Relaxed structures: Zr3Ge2SiN8

One point defect at a time was put into Zr3Ge2SiN8: N vacancy (next to 1 Ge and 3 Zr); Ge vacancy; Si interstitial. The perfect cell has 28 atoms. Its lattice was held, and the atoms relaxed.

Zr3Ge2SiN8 (Imm2), relaxed in r2SCAN:
{"group": "Imm2", "cell": {"a": 5.897, "b": 6.218, "c": 9.123}, "sites": [["Ge", "4c", 0.2498, 0.5, 0.5922], ["N", "4c", 0.2469, 0, 0.8813], ["N", "4c", 0.2494, 0.5, 0.9195], ["N", "4d", 0, 0.2032, 0.1154], ["N", "4d", 0, 0.27, 0.6259], ["Si", "2a", 0, 0, 0.5121], ["Zr", "2b", 0, 0.5, 0.2276], ["Zr", "4d", 0, 0.2612, 0.8709]]}

A neutral N vacancy (next to 1 Ge and 3 Zr) in Zr3Ge2SiN8 (Imm2), 28-atom cell, spin-polarized, relaxed in r2SCAN:
27
Lattice="-5.8975 0 0 0 -6.2177 0 0 0 9.1229" pbc="T T T"
Si -2.708 -3.109 0.141
Ge -4.34 0 0.917
Ge -1.309 0 0.9
N -5.705 -4.925 1.069
N -5.705 -1.293 1.069
N -2.446 -4.468 1.328
N -2.446 -1.75 1.328
Zr -0.403 -3.109 1.894
Zr -3.288 -4.762 3.335
Zr -3.288 -1.456 3.335
N -4.692 -3.109 3.445
N -4.676 0 3.808
N -1.711 0 3.829
Si -0.228 0 4.696
Ge -1.692 -3.109 5.17
Ge -4.623 -3.109 5.361
N -3.166 -4.395 5.572
N -3.166 -1.823 5.572
N -0.235 -4.598 5.721
N -0.235 -1.62 5.721
Zr -2.743 0 6.61
Zr -5.69 -4.595 7.919
Zr -5.69 -1.623 7.919
N -4.186 0 8.106
N -1.27 0 8.129
N -4.206 -3.109 8.406
N -1.227 -3.109 8.381

A neutral N vacancy (next to 1 Ge and 3 Zr) in Zr3Ge2SiN8 (Imm2), 28-atom cell, spin-polarized, relaxed in PBEsol:
27
Lattice="-5.8937 0 0 0 -6.1922 0 0 0 9.0826" pbc="T T T"
Si -2.7 -3.096 0.134
Ge -4.294 0 0.91
Ge -1.284 0 0.931
N -5.671 -4.892 1.073
N -5.671 -1.3 1.073
N -2.442 -4.449 1.324
N -2.442 -1.743 1.324
Zr -0.408 -3.096 1.893
Zr -3.315 -4.74 3.311
Zr -3.315 -1.453 3.311
N -4.727 -3.096 3.444
N -4.693 0 3.779
N -1.737 0 3.783
Si -0.253 0 4.675
Ge -1.69 -3.096 5.13
Ge -4.618 -3.096 5.364
N -3.169 -4.388 5.541
N -3.169 -1.804 5.541
N -0.271 -4.604 5.707
N -0.271 -1.588 5.707
Zr -2.71 0 6.575
Zr -5.677 -4.582 7.88
Zr -5.677 -1.61 7.88
N -4.156 0 8.062
N -1.253 0 8.111
N -4.199 -3.096 8.348
N -1.206 -3.096 8.343

A neutral Ge vacancy in Zr3Ge2SiN8 (Imm2), 28-atom cell, relaxed in r2SCAN (doubtful: the cell, or its vacuum, may be too small for this result):
27
Lattice="-5.8975 0 0 0 -6.2177 0 0 0 9.1229" pbc="T T T"
Ge -4.14 0 0.496
N -5.184 -4.72 1.031
N -5.184 -1.497 1.031
N -3.553 -4.487 1.081
N -3.553 -1.731 1.081
Zr -5.731 -3.109 2.244
N -1.507 -3.109 3.4
Zr -2.998 -4.718 3.459
Zr -2.998 -1.5 3.459
N -4.385 -3.109 3.724
N -1.488 0 3.858
N -4.414 0 3.971
Si -0.032 0 4.773
Ge -1.334 -3.109 5.319
N -2.822 -4.36 5.609
N -2.822 -1.857 5.609
N -5.891 -4.542 5.79
Ge -4.294 -3.109 5.829
N -5.891 -1.675 5.79
Zr -2.997 0 6.516
N -4.437 -3.109 7.822
N -4.567 0 7.871
Zr -0.232 -4.659 8
Zr -0.232 -1.559 8
N -1.561 0 7.956
N -1.54 -3.109 8.679
Si -3.201 -3.109 9.029

A neutral Ge vacancy in Zr3Ge2SiN8 (Imm2), 28-atom cell, relaxed in PBEsol (doubtful: the cell, or its vacuum, may be too small for this result):
27
Lattice="-5.8937 0 0 0 -6.1922 0 0 0 9.0826" pbc="T T T"
Ge -4.092 0 0.464
N -5.162 -4.693 1.015
N -5.162 -1.499 1.015
N -3.561 -4.461 1.087
N -3.561 -1.732 1.087
Zr -5.73 -3.096 2.223
Zr -3.003 -4.7 3.436
N -1.514 -3.096 3.363
Zr -3.003 -1.492 3.436
N -4.393 -3.096 3.713
N -1.506 0 3.858
N -4.414 0 3.954
Si -0.037 0 4.773
Ge -1.336 -3.096 5.294
N -2.822 -4.344 5.578
N -2.822 -1.848 5.578
N -5.893 -4.53 5.775
Ge -4.302 -3.096 5.799
N -5.893 -1.662 5.775
Zr -2.973 0 6.48
N -4.445 -3.096 7.79
N -4.563 0 7.804
Zr -0.228 -4.64 7.979
Zr -0.228 -1.552 7.979
N -1.566 0 7.95
N -1.526 -3.096 8.654
Si -3.195 -3.096 8.987

A neutral Si interstitial in Zr3Ge2SiN8 (Imm2), 28-atom cell, relaxed in r2SCAN:
29
Lattice="-5.8975 0 0 0 -6.2177 0 0 0 9.1229" pbc="T T T"
N -3.092 -4.413 0.751
N -0.162 -4.335 0.751
Ge -1.659 -5.472 0.909
Ge -4.543 -5.438 0.891
N -2.632 -1.885 0.871
N -5.598 -1.723 1.856
N -1.633 -5.987 2.7
N -4.524 -5.758 2.74
Zr -3.201 -1.651 2.74
Zr -0.092 -3.554 2.776
Si -0.075 -0.499 3.021
N -1.766 -3.009 3.749
N -4.404 -3.083 3.951
Zr -3.027 -4.708 4.209
Si -0.11 -0.183 5.277
N -3.085 -1.32 5.667
N -4.7 -5.336 5.82
N -1.431 -5.35 5.767
Ge -1.802 -2.701 5.83
Ge -4.38 -2.673 5.876
N -0.148 -1.754 6.088
Zr -3.083 -6.113 7.052
Zr -0.117 -4.816 7.523
N -1.648 -3.206 7.747
N -4.488 -3.115 7.847
N -1.434 -0.094 8.429
N -4.68 -0.181 8.485
Si -3.021 -3.061 8.812
Zr -0.235 -1.846 8.825

A neutral Si interstitial in Zr3Ge2SiN8 (Imm2), 28-atom cell, relaxed in PBEsol:
29
Lattice="-5.8937 0 0 0 -6.1922 0 0 0 9.0826" pbc="T T T"
N -0.176 -4.34 0.744
N -3.096 -4.369 0.821
Ge -1.682 -5.489 0.912
Ge -4.543 -5.439 0.889
N -2.561 -1.847 0.88
N -5.568 -1.726 1.821
N -1.643 -5.979 2.72
Zr -0.097 -3.555 2.749
N -4.518 -5.754 2.752
Zr -3.211 -1.647 2.754
Si -0.08 -0.531 3.017
N -1.758 -2.996 3.743
N -4.401 -3.076 3.911
Zr -3.032 -4.709 4.168
Si -0.108 -0.168 5.261
N -3.085 -1.283 5.572
N -1.433 -5.285 5.734
N -4.692 -5.269 5.787
Ge -1.794 -2.691 5.782
Ge -4.37 -2.679 5.851
N -0.144 -1.737 6.101
Zr -3.083 -6.076 6.996
Zr -0.117 -4.786 7.494
N -1.656 -3.204 7.708
N -4.493 -3.105 7.839
N -4.667 -0.188 8.423
N -1.442 -0.086 8.36
Si -3.018 -3.034 8.797
Zr -0.257 -1.834 8.765
